Relaxed structures: RuSeTe

One point defect at a time was put into RuSeTe: Se-on-Ru antisite; Te vacancy; Ru-on-Te antisite. The perfect cell has 24 atoms. Its lattice was held, and the atoms relaxed.

RuSeTe (P213), relaxed in r2SCAN:
{"group": "P2_13", "cell": {"a": 6.214}, "sites": [["Ru", "4a", 0.0057, 0.0057, 0.0057], ["Se", "4a", 0.1216, 0.8784, 0.3784], ["Te", "4a", 0.124, 0.624, 0.876]]}

RuSeTe (P213), relaxed in r2SCAN+rVV10:
{"group": "P2_13", "cell": {"a": 6.192}, "sites": [["Ru", "4a", 0.0061, 0.9939, 0.4939], ["Se", "4a", 0.1218, 0.1218, 0.1218], ["Te", "4a", 0.1243, 0.3757, 0.6243]]}

A neutral Se-on-Ru antisite in RuSeTe (P213), 24-atom cell, relaxed in r2SCAN:
{"group": "R3", "cell": {"a": 8.789, "c": 21.527}, "sites": [["Ru", "3a", 0, 0, 0.4962], ["Ru", "9b", 0.1627, 0.3388, 0.8347], ["Ru", "9b", 0.1644, 0.3378, 0.3334], ["Se", "3a", 0, 0, 0.0004], ["Se", "3a", 0, 0, 0.1877], ["Se", "3a", 0, 0, 0.6878], ["Se", "9b", 0.0002, 0.2718, 0.9335], ["Se", "9b", 0.0832, 0.4153, 0.1033], ["Te", "3a", 0, 0, 0.3128], ["Te", "3a", 0, 0, 0.8149], ["Te", "9b", 0.0002, 0.7503, 0.5621], ["Te", "9b", 0.068, 0.6715, 0.7332]]}

A neutral Se-on-Ru antisite in RuSeTe (P213), 24-atom cell, relaxed in PBEsol:
{"group": "R3", "cell": {"a": 8.701, "c": 21.312}, "sites": [["Ru", "3a", 0, 0, 0.4955], ["Ru", "9b", 0.1616, 0.3401, 0.835], ["Ru", "9b", 0.1626, 0.3393, 0.3342], ["Se", "3a", 0, 0, 0.1878], ["Se", "3a", 0, 0, 0.6875], ["Se", "3a", 0, 0, 0.9961], ["Se", "9b", 0.0001, 0.2507, 0.4372], ["Se", "9b", 0.0013, 0.2716, 0.9337], ["Te", "3a", 0, 0, 0.3146], ["Te", "3a", 0, 0, 0.8155], ["Te", "9b", 0.0709, 0.6739, 0.7324], ["Te", "9b", 0.0852, 0.6702, 0.2284]]}

A neutral Se-on-Ru antisite in RuSeTe (P213), 24-atom cell, relaxed in r2SCAN+rVV10:
{"group": "R3", "cell": {"a": 8.756, "c": 21.448}, "sites": [["Ru", "3a", 0, 0, 0.4961], ["Ru", "9b", 0.1625, 0.3391, 0.8347], ["Ru", "9b", 0.164, 0.338, 0.3336], ["Se", "3a", 0, 0, 0.1876], ["Se", "3a", 0, 0, 0.6877], ["Se", "3a", 0, 0, 0.9997], ["Se", "9b", 0.0004, 0.2715, 0.9336], ["Se", "9b", 0.083, 0.4154, 0.1034], ["Te", "3a", 0, 0, 0.3131], ["Te", "3a", 0, 0, 0.815], ["Te", "9b", 0.0688, 0.672, 0.7329], ["Te", "9b", 0.0836, 0.667, 0.2287]]}

A neutral Te vacancy in RuSeTe (P213), 24-atom cell, relaxed in r2SCAN:
{"group": "R3", "cell": {"a": 8.789, "c": 21.527}, "sites": [["Ru", "3a", 0, 0, 0.4966], ["Ru", "3a", 0, 0, 0.9944], ["Ru", "9b", 0.1636, 0.3378, 0.3353], ["Ru", "9b", 0.1753, 0.3568, 0.8335], ["Se", "3a", 0, 0, 0.1883], ["Se", "3a", 0, 0, 0.7026], ["Se", "9b", 0.0828, 0.414, 0.1034], ["Se", "9b", 0.0873, 0.4163, 0.6008], ["Te", "3a", 0, 0, 0.3142], ["Te", "9b", 0.0039, 0.7542, 0.0611], ["Te", "9b", 0.088, 0.6701, 0.2296]]}

A neutral Te vacancy in RuSeTe (P213), 24-atom cell, relaxed in PBEsol:
{"group": "R3", "cell": {"a": 8.701, "c": 21.312}, "sites": [["Ru", "3a", 0, 0, 0.4956], ["Ru", "3a", 0, 0, 0.9943], ["Ru", "9b", 0.1635, 0.3418, 0.3358], ["Ru", "9b", 0.1709, 0.3562, 0.8349], ["Se", "3a", 0, 0, 0.1884], ["Se", "3a", 0, 0, 0.6902], ["Se", "9b", 0.0819, 0.4151, 0.1045], ["Se", "9b", 0.0862, 0.4168, 0.6017], ["Te", "3a", 0, 0, 0.3168], ["Te", "9b", 0.0002, 0.7524, 0.0617], ["Te", "9b", 0.0869, 0.6718, 0.2287]]}

A neutral Te vacancy in RuSeTe (P213), 24-atom cell, relaxed in r2SCAN+rVV10:
{"group": "R3", "cell": {"a": 8.756, "c": 21.448}, "sites": [["Ru", "3a", 0, 0, 0.4964], ["Ru", "3a", 0, 0, 0.9943], ["Ru", "9b", 0.1631, 0.3379, 0.3353], ["Ru", "9b", 0.1743, 0.3556, 0.8335], ["Se", "3a", 0, 0, 0.1882], ["Se", "3a", 0, 0, 0.7033], ["Se", "9b", 0.0827, 0.4142, 0.1034], ["Se", "9b", 0.0872, 0.4164, 0.6008], ["Te", "3a", 0, 0, 0.3141], ["Te", "9b", 0.0036, 0.7539, 0.061], ["Te", "9b", 0.0881, 0.6702, 0.2296]]}

A neutral Ru-on-Te antisite in RuSeTe (P213), 24-atom cell, spin-polarized, relaxed in r2SCAN:
{"group": "R3", "cell": {"a": 8.789, "c": 21.527}, "sites": [["Ru", "3a", 0, 0, 0.4983], ["Ru", "3a", 0, 0, 0.8064], ["Ru", "3a", 0, 0, 0.9984], ["Ru", "9b", 0.0012, 0.4947, 0.0011], ["Ru", "9b", 0.0141, 0.5015, 0.4996], ["Se", "3a", 0, 0, 0.1876], ["Se", "3a", 0, 0, 0.6948], ["Se", "9b", 0.0001, 0.2491, 0.4376], ["Se", "9b", 0.09, 0.418, 0.6038], ["Te", "3a", 0, 0, 0.31], ["Te", "9b", 0.0027, 0.7499, 0.0631], ["Te", "9b", 0.003, 0.7513, 0.5631]]}

A neutral Ru-on-Te antisite in RuSeTe (P213), 24-atom cell, spin-polarized, relaxed in PBEsol:
{"group": "R3", "cell": {"a": 8.701, "c": 21.312}, "sites": [["Ru", "3a", 0, 0, 0.4974], ["Ru", "3a", 0, 0, 0.8066], ["Ru", "3a", 0, 0, 0.9977], ["Ru", "9b", 0.0135, 0.4994, 0.4999], ["Ru", "9b", 0.1585, 0.3336, 0.3347], ["Se", "3a", 0, 0, 0.1861], ["Se", "3a", 0, 0, 0.6948], ["Se", "9b", 0.0021, 0.2499, 0.4379], ["Se", "9b", 0.0892, 0.4188, 0.6041], ["Te", "3a", 0, 0, 0.3107], ["Te", "9b", 0.0002, 0.7486, 0.0629], ["Te", "9b", 0.0833, 0.667, 0.2295]]}

A neutral Ru-on-Te antisite in RuSeTe (P213), 24-atom cell, spin-polarized, relaxed in r2SCAN+rVV10:
{"group": "R3", "cell": {"a": 8.756, "c": 21.448}, "sites": [["Ru", "3a", 0, 0, 0.4982], ["Ru", "3a", 0, 0, 0.8065], ["Ru", "3a", 0, 0, 0.9982], ["Ru", "9b", 0.0009, 0.4941, 0.0011], ["Ru", "9b", 0.0135, 0.501, 0.4997], ["Se", "3a", 0, 0, 0.1874], ["Se", "3a", 0, 0, 0.6946], ["Se", "9b", 0.0002, 0.2492, 0.4376], ["Se", "9b", 0.0898, 0.4181, 0.6038], ["Te", "3a", 0, 0, 0.3101], ["Te", "9b", 0.0024, 0.7498, 0.0631], ["Te", "9b", 0.0025, 0.7511, 0.563]]}
